Relaxed structures: Mo3Si

The amount of Nb in Mo3Si was varied, by putting it in place of one Si atom in cells of 32 and 16 atoms. In each cell the atoms and the lattice relaxed.

Nb substituting for Si in Mo3Si (Pm-3n), 12.5% Nb, relaxed in r2SCAN:
{"group": "Im-3", "cell": {"a": 9.828}, "sites": [["Mo", "24g", 0, 0.1264, 0.2555], ["Mo", "24g", 0, 0.3744, 0.2476], ["Nb", "2a", 0, 0, 0], ["Si", "6b", 0, 0, 0.5], ["Si", "8c", 0.25, 0.25, 0.25]]}

Nb substituting for Si in Mo3Si (Pm-3n), 12.5% Nb, relaxed in PBEsol:
{"group": "Im-3", "cell": {"a": 9.777}, "sites": [["Mo", "24g", 0, 0.1263, 0.2552], ["Mo", "24g", 0, 0.3745, 0.2475], ["Nb", "2a", 0, 0, 0], ["Si", "6b", 0, 0, 0.5], ["Si", "8c", 0.25, 0.25, 0.25]]}

Nb substituting for Si in Mo3Si (Pm-3n), 12.5% Nb, relaxed in HSE06:
{"group": "Im-3", "cell": {"a": 9.782}, "sites": [["Mo", "24g", 0, 0.1263, 0.2556], ["Mo", "24g", 0, 0.3743, 0.2476], ["Nb", "2a", 0, 0, 0], ["Si", "6b", 0, 0, 0.5], ["Si", "8c", 0.25, 0.25, 0.25]]}

Nb substituting for Si in Mo3Si (Pm-3n), 25% Nb, relaxed in r2SCAN:
{"group": "Fm-3", "cell": {"a": 9.882}, "sites": [["Mo", "48h", 0, 0.2445, 0.3728], ["Nb", "4a", 0, 0, 0], ["Si", "4b", 0, 0, 0.5], ["Si", "8c", 0.25, 0.25, 0.25]]}

Nb substituting for Si in Mo3Si (Pm-3n), 25% Nb, relaxed in PBEsol:
{"group": "Fm-3", "cell": {"a": 9.828}, "sites": [["Mo", "48h", 0, 0.2449, 0.373], ["Nb", "4a", 0, 0, 0], ["Si", "4b", 0, 0, 0.5], ["Si", "8c", 0.25, 0.25, 0.25]]}

Nb substituting for Si in Mo3Si (Pm-3n), 25% Nb, relaxed in HISS:
{"group": "Fm-3", "cell": {"a": 9.808}, "sites": [["Mo", "48h", 0, 0.2438, 0.3727], ["Nb", "4a", 0, 0, 0], ["Si", "4b", 0, 0, 0.5], ["Si", "8c", 0.25, 0.25, 0.25]]}

Nb substituting for Si in Mo3Si (Pm-3n), 25% Nb, relaxed in HSE06:
{"group": "Fm-3", "cell": {"a": 9.835}, "sites": [["Mo", "48h", 0, 0.2442, 0.3726], ["Nb", "4a", 0, 0, 0], ["Si", "4b", 0, 0, 0.5], ["Si", "8c", 0.25, 0.25, 0.25]]}
